Relaxed structures: Ge2BiSb3Te8

Biaxial strain was applied to Ge2BiSb3Te8 in the (001) plane. Positive strain is tensile. Indices refer to the conventional cell of the ordered crystal (Pm). On the hexagonal axes of the simpler crystal in which Sb and Bi aren't told apart, (001) is of the type {0001}. The atoms and the rest of the lattice relaxed, so that the only stress is the imposed one.

Ge2BiSb3Te8 (Pm), -0.75% biaxial strain in the (001) plane, relaxed in rev-vdW-DF2 (VASP):
{"group": "Pm", "cell": {"a": 7.401, "b": 4.262, "c": 14.148, "beta": 100.09}, "sites": [["Bi", "1b", 0.9286, 0.5, 0.2806], ["Ge", "1a", 0.5718, 0, 0.7128], ["Ge", "1b", 0.0692, 0.5, 0.7096], ["Sb", "1a", 0.4276, 0, 0.2863], ["Sb", "1a", 0.9967, 0, 0.9948], ["Sb", "1b", 0.4951, 0.5, 0.986], ["Te", "1a", 0.1434, 0, 0.4105], ["Te", "1a", 0.2842, 0, 0.8631], ["Te", "1a", 0.7062, 0, 0.1303], ["Te", "1a", 0.8684, 0, 0.6071], ["Te", "1b", 0.2156, 0.5, 0.133], ["Te", "1b", 0.3708, 0.5, 0.6107], ["Te", "1b", 0.6321, 0.5, 0.4096], ["Te", "1b", 0.7903, 0.5, 0.8654]]}

Ge2BiSb3Te8 (Pm), +0.75% biaxial strain in the (001) plane, relaxed in rev-vdW-DF2 (VASP):
{"group": "Pm", "cell": {"a": 7.513, "b": 4.327, "c": 13.929, "beta": 100.41}, "sites": [["Bi", "1b", 0.9288, 0.5, 0.282], ["Ge", "1a", 0.5719, 0, 0.7119], ["Ge", "1b", 0.0695, 0.5, 0.7088], ["Sb", "1a", 0.4275, 0, 0.2869], ["Sb", "1a", 0.9964, 0, 0.9945], ["Sb", "1b", 0.4949, 0.5, 0.9864], ["Te", "1a", 0.1442, 0, 0.4115], ["Te", "1a", 0.2848, 0, 0.8631], ["Te", "1a", 0.7071, 0, 0.1306], ["Te", "1a", 0.8686, 0, 0.6061], ["Te", "1b", 0.2146, 0.5, 0.1329], ["Te", "1b", 0.3707, 0.5, 0.6098], ["Te", "1b", 0.6317, 0.5, 0.4104], ["Te", "1b", 0.7894, 0.5, 0.8651]]}

Ge2BiSb3Te8 (Pm), +1.5% biaxial strain in the (001) plane, relaxed in rev-vdW-DF2 (VASP):
{"group": "Pm", "cell": {"a": 7.569, "b": 4.359, "c": 13.821, "beta": 100.59}, "sites": [["Bi", "1b", 0.929, 0.5, 0.2826], ["Ge", "1a", 0.5718, 0, 0.7113], ["Ge", "1b", 0.0694, 0.5, 0.7085], ["Sb", "1a", 0.4276, 0, 0.2871], ["Sb", "1a", 0.9962, 0, 0.9943], ["Sb", "1b", 0.4949, 0.5, 0.9867], ["Te", "1a", 0.1447, 0, 0.4118], ["Te", "1a", 0.2851, 0, 0.8633], ["Te", "1a", 0.7076, 0, 0.1307], ["Te", "1a", 0.8687, 0, 0.6057], ["Te", "1b", 0.2142, 0.5, 0.1328], ["Te", "1b", 0.3704, 0.5, 0.6094], ["Te", "1b", 0.6315, 0.5, 0.4106], ["Te", "1b", 0.7889, 0.5, 0.8651]]}

Ge2BiSb3Te8 (Pm), +1.5% biaxial strain in the (001) plane, other dimensions held, relaxed in rev-vdW-DF2 (VASP):
{"group": "Pm", "cell": {"a": 7.569, "b": 4.359, "c": 14.043, "beta": 100.4}, "sites": [["Bi", "1b", 0.9284, 0.5, 0.2803], ["Ge", "1a", 0.5719, 0, 0.712], ["Ge", "1b", 0.0697, 0.5, 0.709], ["Sb", "1a", 0.4268, 0, 0.2854], ["Sb", "1a", 0.9963, 0, 0.9953], ["Sb", "1b", 0.4953, 0.5, 0.987], ["Te", "1a", 0.1435, 0, 0.4083], ["Te", "1a", 0.2858, 0, 0.8656], ["Te", "1a", 0.7077, 0, 0.1304], ["Te", "1a", 0.8693, 0, 0.6078], ["Te", "1b", 0.214, 0.5, 0.1326], ["Te", "1b", 0.3711, 0.5, 0.6113], ["Te", "1b", 0.6303, 0.5, 0.4073], ["Te", "1b", 0.7899, 0.5, 0.8676]]}
